Crystal record: TlBiAsCl (R3m)

TlBiAsCl was built from TlBiAsI (R3m; itself made from TlBiTe2 by substitution) by replacing I by Cl.

Method
We optimised the atoms and lattice with plane-wave PBE in VASP, keeping the symmetry. We then ran the hybrid r2SCAN0 (VASP) and PBEsol (GPAW) on the result. For comparison we relaxed it with the machine-learned potential SevenNet-0.

Computing times, on virtual CPUs of a shared server
Method | k-points | One run
PBE (VASP) | 7×7×7 | not given
PBEsol (GPAW) | 7×7×7 | 2.4 min on 2 CPUs
MS2 (GPAW) | 7×7×7 | 9.6 min on 2 CPUs
r2SCAN0 (VASP) | 4×4×4 | not given
SevenNet-0 | n/a | under 1 s on 1 CPU
One run is the wall time to compute the 4-atom cell from scratch, at fixed geometry with those k-points, plus any analysis of its bands, orbitals and charges, which differs between methods.

The r2SCAN0 k-mesh misses a band edge, which was reached by a step of 0.28 eV along the PBE bands. Spin-orbit coupling is left out of the properties listed below, though the crystal holds Bi and Tl.

Structure
The crystal is trigonal (R3m). Its primitive cell in extended XYZ format, in Å:
4
Lattice="-4.2413 0 0 2.1206 -3.673 0 2.1206 1.2243 8.0442" pbc="T T T"
As 0 -2.449 1.732
Cl 0 0 5.957
Tl 2.121 -1.224 4.105
Bi 0 0 0.272

Tl has 3 As at 3.41 and 3 Cl at 3.07 Å; Bi has 3 As at 2.85 and 3 Cl at 3.40 Å.

Properties
Property | Method and value
Band gap (eV) | PBE gives 0.14, r2SCAN0 gives 0.94, PBEsol gives 0.04
Formation energy (eV/atom) | PBE gives −0.457, SevenNet-0 gives −0.481
Volume per atom (Å³) | PBE gives 31.33, SevenNet-0 gives 32.61
Bulk modulus (GPa) | PBE gives 24, SevenNet-0 gives 22
Shear modulus (GPa) | PBE gives 12, SevenNet-0 gives 6
Debye temperature from elasticity (K) | PBE gives 140, SevenNet-0 gives 103
Highest TO phonon at Γ (cm⁻¹) | PBE gives 183, SevenNet-0 gives 161

Stability
At 0 K, PBE finds no imaginary vibration at the zone centre.